K2Al2Se3S (P1)

K2Al2Se3S was derived from KAlS2 (C2) by replacing 75% of the S by Se in an ordered pattern.

r2SCAN: meta-GGA DFT (our DFT code), gave the structure
HSE06: hybrid DFT (our DFT code), at the r2SCAN geometry
PBEsol: plane-wave DFT (our DFT code), relaxed for itself

Computing times, on virtual CPUs of a shared AMD EPYC server
Method | k-points | One run
r2SCAN (our DFT code) | 5×5×5 | 1.7 min on 1 CPU
PBEsol (our DFT code) | 5×5×5 | 73 s on 1 CPU
r2SCAN (our DFT code, second run) | 5×5×5 | 69 s on 1 CPU
PBE0 (VASP) | 3×3×3 | not given
HSE06 (our DFT code) | 3×3×3 | 66 s on 1 CPU
HSE06+BSE (VASP) | 4×4×4 | not given
One run is the wall time to compute the 8-atom cell from scratch, at fixed geometry with those k-points, plus any analysis of its bands, orbitals and charges, which differs between methods. The time of a method with +BSE in its name includes its semilocal bands and screening, but not the run whose gap it borrows.

The formation energy's elemental references include the S8 molecule.

The crystal is triclinic (P1). Its primitive cell in JSON:
{"lattice_angstrom": [[6.2269, -3.6272, 0.1227], [6.212, 3.6012, 0.0928], [-1.3014, -0.0219, 5.8933]], "species": ["Al", "Al", "Se", "Se", "Se", "S", "K", "K"], "fractional": [[0.4074, 0.5917, 0.9924], [0.4058, 0.5956, 0.4864], [0.2886, 0.8915, 0.7798], [0.6791, 0.573, 0.29], [0.4943, 0.306, 0.6939], [0.151, 0.6375, 0.1977], [0.1818, 0.1635, 0.2976], [0.8264, 0.8068, 0.7622]]}

Al has 1 S at 2.25 and 3 Se at 2.37 to 2.41 Å.

At 0 K, r2SCAN finds a vibration that is very soft or unstable. Its r2SCAN energy of mixing from KAlS2 and KAlSe2 in the C2 structure is +4 meV/atom.

Property | r2SCAN | HSE06 | PBEsol
Band gap (eV) | 3.28 | 3.69 | 2.71
Formation energy (eV/atom) | −1.347 | n/a | −1.127
Volume per atom (Å³) | 33.24 | n/a | 32.52
Harmonic-mean electron mass (m_e) | 0.339 | n/a | 0.318
Harmonic-mean hole mass (m_e) | 2.00 | n/a | 2.13

In r2SCAN the gap is indirect; the valence edge is mainly Se p. In GPAW, PBEsol gives a harmonic-mean hole mass of 2.35 m_e (while in our DFT code it gives 2.13 m_e). Excitons were added by the Bethe-Salpeter equation (HSE06+BSE, in VASP), on PBEsol bands moved rigidly to the gap of HSE06. The equation's k-mesh and limited bands can put its refractive index 5% off, or 10% near the absorption edge. HSE06's gap is often 1 to 3 eV too narrow in a wide-gap crystal, and about 1 eV in a thin film, which puts the excitons too low by as much, and an index up to 15% too high. In HSE06+BSE, the mean refractive index at 589 nm is 2.13.